Computed properties of CrPt4Pd3 (I4/mmm)

This crystal was built from MnPt4Pd3 (I4/mmm) by replacing Mn by Cr.

Method
PBEsol: plane-wave DFT (VASP), gave the structure

Computing times, on virtual CPUs of a shared Intel Xeon server
Method | k-points | One run
PBEsol (VASP) | 10×10×10 | not given
PBEsol+DMFT (w2dynamics) | 10×10×10 | 11 min on 16 CPUs
One run is the wall time to compute the 8-atom cell from scratch, at fixed geometry with those k-points, plus any analysis of its bands, orbitals and charges, which differs between methods. DMFT's k-points and times are for primitive cells, which can have fewer atoms, and one run covers its bands and all the iterations of its loop.

The density of states is a broadened average over interpolated bands, and can be 20% or more from the value at the Fermi level itself. The spins were started parallel, and another order may lie lower.

Structure
data_CrPt4Pd3
_symmetry_space_group_name_H-M 'I4/mmm'
_symmetry_Int_Tables_number 139
_cell_length_a 3.867
_cell_length_b 3.867
_cell_length_c 15.485
_cell_angle_alpha 90
_cell_angle_beta 90
_cell_angle_gamma 90
loop_
_atom_site_label
_atom_site_fract_x
_atom_site_fract_y
_atom_site_fract_z
Cr1 0 0 0
Pd1 0 0 0.5
Pd2 0 0 0.2512
Pt1 0 0.5 0.1208

Properties
Formation energy (eV/atom): PBEsol gives −0.128
Spin moment per atom (μB): PBEsol gives 0.31
Volume per atom (Å³): PBEsol gives 14.47
Density of states at E_F (states/eV per atom): PBEsol gives 1.41

It has no band gap in PBEsol, and the states at the Fermi level are mainly Pt d and Pd d. Dynamical mean-field theory (PBEsol+DMFT in w2dynamics; U = 4.5 eV and J = 0.7 eV on Cr d; U = 5.1 eV and J = 0.7 eV on Pd d) describes the paramagnet at 600 K. Such results depend on U and J. The paramagnet is a metal whose carriers scatter off the localised d electrons of Cr, so no mass enhancement is given. It has unscreened d moments of up to 3.2 μB.